Relaxed structures: Rh10SiGe5

In Rh10SiGe5, every Si atom was replaced by Ti, Sn or Hf. Each began in the structure of Rh10SiGe5, and the atoms and the lattice relaxed within its symmetry.

Rh10TiGe5 (Pm), relaxed in PBEsol:
{"group": "Pm", "cell": {"a": 5.381, "b": 3.989, "c": 10.305, "beta": 92.65}, "sites": [["Ge", "1a", 0.0043, 0, 0.5007], ["Ge", "1a", 0.5421, 0, 0.0058], ["Ge", "1b", 0.1335, 0.5, 0.8559], ["Ge", "1b", 0.3727, 0.5, 0.3416], ["Ge", "1b", 0.6164, 0.5, 0.6459], ["Rh", "1a", 0.0205, 0, 0.9965], ["Rh", "1a", 0.1157, 0, 0.2724], ["Rh", "1a", 0.3678, 0, 0.7818], ["Rh", "1a", 0.4866, 0, 0.5011], ["Rh", "1a", 0.6172, 0, 0.2376], ["Rh", "1a", 0.8568, 0, 0.7197], ["Rh", "1b", 0.1687, 0.5, 0.6137], ["Rh", "1b", 0.3309, 0.5, 0.1005], ["Rh", "1b", 0.6884, 0.5, 0.8909], ["Rh", "1b", 0.8214, 0.5, 0.3941], ["Ti", "1b", 0.8568, 0.5, 0.1419]]}

Rh10TiGe5 (Pm), relaxed in HSE06:
{"group": "Pm", "cell": {"a": 5.394, "b": 3.981, "c": 10.342, "beta": 93.05}, "sites": [["Ge", "1a", 0.0044, 0, 0.5007], ["Ge", "1a", 0.5389, 0, 0.0051], ["Ge", "1b", 0.1284, 0.5, 0.8545], ["Ge", "1b", 0.3794, 0.5, 0.3397], ["Ge", "1b", 0.6083, 0.5, 0.6484], ["Rh", "1a", 0.0175, 0, 0.9985], ["Rh", "1a", 0.1249, 0, 0.2773], ["Rh", "1a", 0.3656, 0, 0.7855], ["Rh", "1a", 0.4877, 0, 0.4998], ["Rh", "1a", 0.6231, 0, 0.234], ["Rh", "1a", 0.8508, 0, 0.716], ["Rh", "1b", 0.1662, 0.5, 0.6141], ["Rh", "1b", 0.3318, 0.5, 0.0998], ["Rh", "1b", 0.6889, 0.5, 0.8925], ["Rh", "1b", 0.8234, 0.5, 0.3921], ["Ti", "1b", 0.8606, 0.5, 0.1421]]}

Rh10SnGe5 (Pm), relaxed in PBEsol:
{"group": "Pm", "cell": {"a": 5.469, "b": 4.001, "c": 10.368, "beta": 92.72}, "sites": [["Ge", "1a", 0.0053, 0, 0.5024], ["Ge", "1a", 0.5223, 0, 0.9998], ["Ge", "1b", 0.1248, 0.5, 0.8501], ["Ge", "1b", 0.3826, 0.5, 0.3418], ["Ge", "1b", 0.6129, 0.5, 0.6456], ["Rh", "1a", 0.0263, 0, 0.9867], ["Rh", "1a", 0.1311, 0, 0.2821], ["Rh", "1a", 0.3652, 0, 0.777], ["Rh", "1a", 0.4793, 0, 0.5051], ["Rh", "1a", 0.6147, 0, 0.2346], ["Rh", "1a", 0.853, 0, 0.7183], ["Rh", "1b", 0.1686, 0.5, 0.6146], ["Rh", "1b", 0.3433, 0.5, 0.0979], ["Rh", "1b", 0.6824, 0.5, 0.8897], ["Rh", "1b", 0.8112, 0.5, 0.4076], ["Sn", "1b", 0.8768, 0.5, 0.1465]]}

Rh10SnGe5 (Pm), relaxed in HSE06:
{"group": "Pm", "cell": {"a": 5.495, "b": 3.981, "c": 10.409, "beta": 93.15}, "sites": [["Ge", "1a", 0.0055, 0, 0.5027], ["Ge", "1a", 0.5234, 0, 0.9997], ["Ge", "1b", 0.1193, 0.5, 0.8492], ["Ge", "1b", 0.3902, 0.5, 0.3389], ["Ge", "1b", 0.6047, 0.5, 0.6473], ["Rh", "1a", 0.0233, 0, 0.9886], ["Rh", "1a", 0.1369, 0, 0.2856], ["Rh", "1a", 0.3639, 0, 0.7813], ["Rh", "1a", 0.4792, 0, 0.505], ["Rh", "1a", 0.6166, 0, 0.2308], ["Rh", "1a", 0.8476, 0, 0.7152], ["Rh", "1b", 0.1653, 0.5, 0.6158], ["Rh", "1b", 0.3439, 0.5, 0.0962], ["Rh", "1b", 0.6838, 0.5, 0.8901], ["Rh", "1b", 0.8131, 0.5, 0.4057], ["Sn", "1b", 0.8833, 0.5, 0.1479]]}

Rh10HfGe5 (Pm), relaxed in PBEsol:
{"group": "Pm", "cell": {"a": 5.435, "b": 4.011, "c": 10.366, "beta": 93.23}, "sites": [["Ge", "1a", 0.0068, 0, 0.5033], ["Ge", "1a", 0.5428, 0, 0.004], ["Ge", "1b", 0.1337, 0.5, 0.8533], ["Ge", "1b", 0.3739, 0.5, 0.3393], ["Ge", "1b", 0.6161, 0.5, 0.6429], ["Hf", "1b", 0.8587, 0.5, 0.1416], ["Rh", "1a", 0.0282, 0, 0.9889], ["Rh", "1a", 0.1148, 0, 0.2788], ["Rh", "1a", 0.3705, 0, 0.7799], ["Rh", "1a", 0.481, 0, 0.5039], ["Rh", "1a", 0.6076, 0, 0.2419], ["Rh", "1a", 0.8558, 0, 0.7186], ["Rh", "1b", 0.1696, 0.5, 0.6162], ["Rh", "1b", 0.3394, 0.5, 0.0978], ["Rh", "1b", 0.6881, 0.5, 0.8863], ["Rh", "1b", 0.8132, 0.5, 0.4033]]}

Rh10HfGe5 (Pm), relaxed in HSE06:
{"group": "Pm", "cell": {"a": 5.455, "b": 4.001, "c": 10.406, "beta": 93.67}, "sites": [["Ge", "1a", 0.0066, 0, 0.5039], ["Ge", "1a", 0.5411, 0, 0.0034], ["Ge", "1b", 0.1289, 0.5, 0.8514], ["Ge", "1b", 0.3791, 0.5, 0.337], ["Ge", "1b", 0.6089, 0.5, 0.6448], ["Hf", "1b", 0.8636, 0.5, 0.1423], ["Rh", "1a", 0.0268, 0, 0.9893], ["Rh", "1a", 0.1198, 0, 0.2834], ["Rh", "1a", 0.3705, 0, 0.7829], ["Rh", "1a", 0.4817, 0, 0.5033], ["Rh", "1a", 0.6103, 0, 0.2393], ["Rh", "1a", 0.8514, 0, 0.7156], ["Rh", "1b", 0.1674, 0.5, 0.6167], ["Rh", "1b", 0.3414, 0.5, 0.0966], ["Rh", "1b", 0.6894, 0.5, 0.8876], ["Rh", "1b", 0.8132, 0.5, 0.4022]]}
